Relaxed structures: In7AlN8

One point defect at a time was put into In7AlN8: N vacancy (site 1 of 6); In interstitial. The perfect cell has 32 atoms. Its lattice was held, and the atoms relaxed.

In7AlN8 (Cm), relaxed in PBEsol:
{"group": "Cm", "cell": {"a": 11.257, "b": 6.958, "c": 8.238, "beta": 132.95}, "sites": [["Al", "2a", 0.3352, 0.5, 0.1679], ["In", "2a", 0.3328, 0, 0.1661], ["In", "2a", 0.4126, 0.5, 0.8382], ["In", "2a", 0.4257, 0, 0.8375], ["In", "4b", 0.0827, 0.2472, 0.6653], ["In", "4b", 0.1654, 0.2491, 0.3291], ["N", "2a", 0.0081, 0, 0.171], ["N", "2a", 0.0216, 0.5, 0.1663], ["N", "2a", 0.102, 0, 0.8353], ["N", "2a", 0.1299, 0.5, 0.86], ["N", "4b", 0.2741, 0.2465, 0.6655], ["N", "4b", 0.3538, 0.2699, 0.3189]]}

A neutral N vacancy (site 1 of 6) in In7AlN8 (Cm), 32-atom cell, relaxed in r2SCAN:
31
Lattice="0 -6.9748 0 -0.0085 3.4874 6.0451 -11.2704 0 0.0158" pbc="T T T"
N -3.416 -0.024 0.838
N -9.015 -3.473 0.854
In -11.201 -3.53 0.97
In -5.664 -3.467 1.02
N -3.522 -3.511 0.985
N -9.181 -0.013 0.987
In -5.602 0.01 0.971
In -0.071 -0.044 0.976
In -8.439 -5.26 2.015
N -6.292 -5.235 2.029
In -2.816 -5.245 2.017
N -0.651 -5.244 2.013
In -2.825 -1.777 2.024
N -0.664 -1.817 2.015
N -6.323 -1.703 2.041
In -8.499 -1.712 2.139
In -0.008 1.685 4.047
In -11.215 -1.9 4.051
N -3.461 -1.921 4.123
In -5.634 -1.71 4.068
N -9.084 1.629 4.12
In -5.621 1.804 4.055
N -3.446 1.853 4.121
N -0.917 -3.579 5.027
Al -2.828 -3.525 5.037
N -6.434 -3.438 5.034
In -8.589 -3.329 4.956
N -0.645 -0.116 4.988
In -2.799 -0.043 5.025
N -6.493 0.059 5.045
Al -8.3 0.384 5.237

A neutral N vacancy (site 1 of 6) in In7AlN8 (Cm), 32-atom cell, relaxed in PBEsol:
31
Lattice="0 -6.9579 0 -0.008 3.4789 6.0301 -11.2567 0 0.015" pbc="T T T"
N -3.415 -0.024 0.84
N -9.011 -3.467 0.862
In -11.19 -3.52 0.969
In -5.659 -3.459 1.016
N -3.521 -3.5 0.982
N -9.172 -0.011 0.987
In -5.595 0.007 0.973
In -0.069 -0.039 0.972
In -8.427 -5.247 2.012
N -6.285 -5.224 2.026
In -2.815 -5.231 2.012
N -0.657 -5.229 2.007
In -2.82 -1.771 2.018
N -0.663 -1.808 2.007
N -6.326 -1.702 2.038
In -8.495 -1.71 2.134
In -11.188 -1.886 4.033
In -0.006 1.687 4.035
In -5.611 1.793 4.047
N -3.457 -1.911 4.108
In -5.623 -1.71 4.057
N -9.077 1.631 4.105
N -3.441 1.845 4.109
In -8.57 -3.327 4.948
N -0.905 -3.559 5.01
Al -2.823 -3.513 5.023
N -6.42 -3.435 5.023
N -0.641 -0.113 4.975
In -2.792 -0.043 5.012
N -6.481 0.05 5.03
Al -8.3 0.362 5.215

A neutral In interstitial in In7AlN8 (Cm), 32-atom cell, relaxed in r2SCAN:
33
Lattice="0 -6.9748 0 -0.0085 3.4874 6.0451 -11.2704 0 0.0158" pbc="T T T"
N -3.319 -0.046 0.831
N -9.044 -3.447 0.869
In -5.762 -3.555 0.994
N -3.522 -3.581 1.042
In -11.171 -3.435 1.025
In -5.55 -0.017 0.966
In -11.223 -0.106 1.12
N -9.154 -0.129 1.056
N -6.576 -5.351 1.832
In -2.455 -5.342 1.863
In -8.702 -5.265 1.951
N -0.348 -5.225 2.043
In -2.806 -1.772 2.024
N -6.217 -1.739 2.043
In -8.365 -1.773 2.075
N -0.688 -1.806 2.105
In -4.324 -4.066 3.421
In -6.476 1.607 3.977
In -11.203 -1.706 4.098
In -5.712 -1.717 4.121
N -9.069 -1.604 4.13
N -8.986 1.578 4.145
In -0.052 1.764 4.144
N -2.61 1.902 4.133
N -3.401 -2.021 4.173
In -2.796 -0.03 5.048
N -6.449 -3.491 5.09
In -8.571 -3.45 5.111
Al -8.544 -0.06 5.1
N -6.645 -0.12 5.115
N -0.656 -0.029 5.101
Al -2.45 -3.471 5.189
N -0.613 -3.389 5.162

A neutral In interstitial in In7AlN8 (Cm), 32-atom cell, relaxed in PBEsol:
33
Lattice="0 -6.9579 0 -0.008 3.4789 6.0301 -11.2567 0 0.015" pbc="T T T"
N -3.324 -0.047 0.834
N -9.033 -3.436 0.877
N -3.519 -3.57 1.028
In -5.747 -3.541 0.992
In -11.157 -3.423 1.023
In -5.537 -0.015 0.967
In -11.21 -0.104 1.113
N -9.143 -0.128 1.055
N -6.551 -5.334 1.846
In -8.682 -5.252 1.945
In -2.454 -5.326 1.852
N -0.351 -5.21 2.035
In -2.807 -1.772 2.02
N -6.208 -1.731 2.037
In -8.349 -1.768 2.071
N -0.694 -1.798 2.098
In -4.333 -4.065 3.406
In -6.486 1.595 3.985
In -11.19 -1.702 4.082
In -5.692 -1.716 4.107
N -9.061 -1.608 4.113
N -8.973 1.575 4.133
In -0.046 1.764 4.129
N -2.61 1.89 4.112
N -3.399 -1.998 4.163
In -2.784 -0.029 5.031
N -6.436 -3.487 5.079
In -8.56 -3.44 5.098
N -0.613 -3.382 5.143
Al -8.542 -0.068 5.09
N -6.636 -0.136 5.11
N -0.647 -0.024 5.085
Al -2.456 -3.456 5.172
